Relaxed structures: Sr2Au2Ge3

One point defect at a time was put into Sr2Au2Ge3: Ge vacancy (3-fold site); Au interstitial. The perfect cell has 28 atoms. Its lattice was held, and the atoms relaxed.

Sr2Au2Ge3 (P21/m), relaxed in r2SCAN:
{"group": "P2_1/m", "cell": {"a": 4.645, "b": 7.143, "c": 9.987, "beta": 103.45}, "sites": [["Au", "4f", 0.319, 0.5553, 0.6348], ["Ge", "2e", 0.228, 0.25, 0.4571], ["Ge", "4f", 0.4446, 0.0775, 0.8875], ["Sr", "2e", 0.0601, 0.25, 0.1209], ["Sr", "2e", 0.1588, 0.75, 0.3193]]}

Sr2Au2Ge3 (P21/m), relaxed in PBEsol:
{"group": "P2_1/m", "cell": {"a": 4.587, "b": 7.098, "c": 9.876, "beta": 103.43}, "sites": [["Au", "4f", 0.3173, 0.555, 0.6317], ["Ge", "2e", 0.2278, 0.25, 0.4569], ["Ge", "4f", 0.4434, 0.076, 0.8855], ["Sr", "2e", 0.0596, 0.25, 0.1197], ["Sr", "2e", 0.1579, 0.75, 0.317]]}

A neutral Ge vacancy (3-fold site) in Sr2Au2Ge3 (P21/m), 28-atom cell, relaxed in r2SCAN:
27
Lattice="-4.6447 0 7.1428 -4.6447 0 -7.1428 -2.3223 -9.7132 0" pbc="T T T"
Sr -6.892 -6.584 -5.552
Sr -4.673 -1.028 -5.332
Ge -4.637 -4.24 -5.227
Au -6.876 -3.803 -3.62
Au -4.667 -6.222 -3.42
Ge -7 -1.106 -3.022
Sr -6.865 -8.59 -1.875
Sr -4.589 -3.054 -1.625
Ge -6.959 -5.254 -1.498
Ge -2.313 -5.281 -1.425
Au -9.271 -6.454 -0.895
Au -4.646 -6.294 -0.616
Ge -2.317 -1.057 -0.608
Ge -6.99 -1.066 -0.547
Ge -9.303 -8.608 0.483
Ge -4.648 -8.658 0.607
Au -6.983 -3.35 0.734
Au -2.3 -3.351 0.7
Ge -4.642 -4.407 1.414
Sr -7.033 -6.625 1.574
Sr -4.637 -1.108 1.812
Ge -9.285 -8.711 2.947
Ge -4.645 -8.486 3.057
Au -4.598 -5.8 3.538
Au -7.059 -4.067 3.487
Sr -7.078 -8.58 5.264
Sr -4.693 -3.088 5.532

A neutral Ge vacancy (3-fold site) in Sr2Au2Ge3 (P21/m), 28-atom cell, relaxed in PBEsol:
27
Lattice="-4.5869 0 7.0981 -4.5869 0 -7.0981 -2.2935 -9.6055 0" pbc="T T T"
Sr -6.835 -6.547 -5.485
Ge -4.59 -4.285 -5.346
Sr -4.598 -1.041 -5.305
Au -6.818 -3.776 -3.649
Au -4.625 -6.092 -3.372
Ge -6.887 -1.132 -3.029
Sr -6.82 -8.47 -1.843
Sr -4.535 -3.013 -1.645
Ge -6.866 -5.177 -1.484
Ge -2.296 -5.204 -1.427
Au -9.16 -6.267 -0.759
Ge -2.289 -1.053 -0.654
Au -4.59 -6.223 -0.589
Ge -6.897 -1.061 -0.55
Ge -9.187 -8.493 0.507
Ge -4.585 -8.562 0.586
Au -6.897 -3.329 0.69
Au -2.272 -3.319 0.663
Ge -4.581 -4.367 1.452
Sr -6.921 -6.584 1.61
Sr -4.585 -1.091 1.793
Ge -9.165 -8.602 2.988
Ge -4.588 -8.406 3.043
Au -6.957 -4.017 3.419
Au -4.534 -5.777 3.601
Sr -6.946 -8.464 5.252
Sr -4.638 -3.024 5.445

A neutral Au interstitial in Sr2Au2Ge3 (P21/m), 28-atom cell, relaxed in r2SCAN:
29
Lattice="-4.6447 0 7.1428 -4.6447 0 -7.1428 -2.3223 -9.7132 0" pbc="T T T"
Sr -6.862 -6.693 -5.626
Sr -4.674 -1.226 -5.359
Ge -4.626 -4.432 -4.809
Au -6.872 -3.371 -4.138
Au -4.785 -6.451 -3.152
Ge -7.066 -1.16 -3
Ge -2.388 -1.223 -3.047
Sr -6.841 -8.759 -1.786
Au -9.591 -7.113 -1.786
Ge -6.966 -5.403 -1.786
Sr -4.731 -3.195 -1.786
Ge -7.066 -1.16 -0.571
Ge -2.388 -1.223 -0.525
Au -4.785 -6.451 -0.419
Au -8.859 -5.381 0.112
Au -2.337 -3.73 0.222
Ge -9.222 -8.665 0.366
Au -6.872 -3.371 0.566
Ge -4.677 -8.755 0.71
Ge -4.626 -4.432 1.237
Sr -4.674 -1.226 1.787
Sr -6.862 -6.693 2.054
Ge -9.321 -8.755 2.862
Ge -4.577 -8.665 3.205
Au -6.982 -3.73 3.35
Au -4.215 -5.381 3.459
Sr -7.293 -8.867 5.357
Ge -7.067 -5.476 5.357
Sr -4.628 -3.056 5.357

A neutral Au interstitial in Sr2Au2Ge3 (P21/m), 28-atom cell, relaxed in PBEsol:
29
Lattice="-4.5869 0 7.0981 -4.5869 0 -7.0981 -2.2935 -9.6055 0" pbc="T T T"
Sr -6.8 -6.634 -5.541
Sr -4.622 -1.204 -5.33
Ge -4.551 -4.349 -4.781
Au -6.82 -3.394 -4.073
Au -4.703 -6.348 -3.13
Ge -2.366 -1.233 -3.04
Ge -6.959 -1.149 -2.994
Sr -6.739 -8.679 -1.775
Au -9.462 -7.09 -1.775
Ge -6.89 -5.321 -1.775
Sr -4.649 -3.149 -1.775
Ge -6.959 -1.149 -0.555
Ge -2.366 -1.233 -0.509
Au -4.703 -6.348 -0.419
Au -8.841 -5.321 0.09
Au -2.241 -3.707 0.248
Ge -9.07 -8.533 0.365
Au -6.82 -3.394 0.524
Ge -4.648 -8.645 0.695
Ge -4.551 -4.349 1.232
Sr -4.622 -1.204 1.78
Sr -6.8 -6.634 1.992
Ge -9.235 -8.645 2.854
Ge -4.483 -8.533 3.184
Au -6.828 -3.707 3.301
Au -4.254 -5.321 3.459
Sr -7.218 -8.782 5.324
Ge -6.955 -5.414 5.324
Sr -4.561 -2.98 5.324
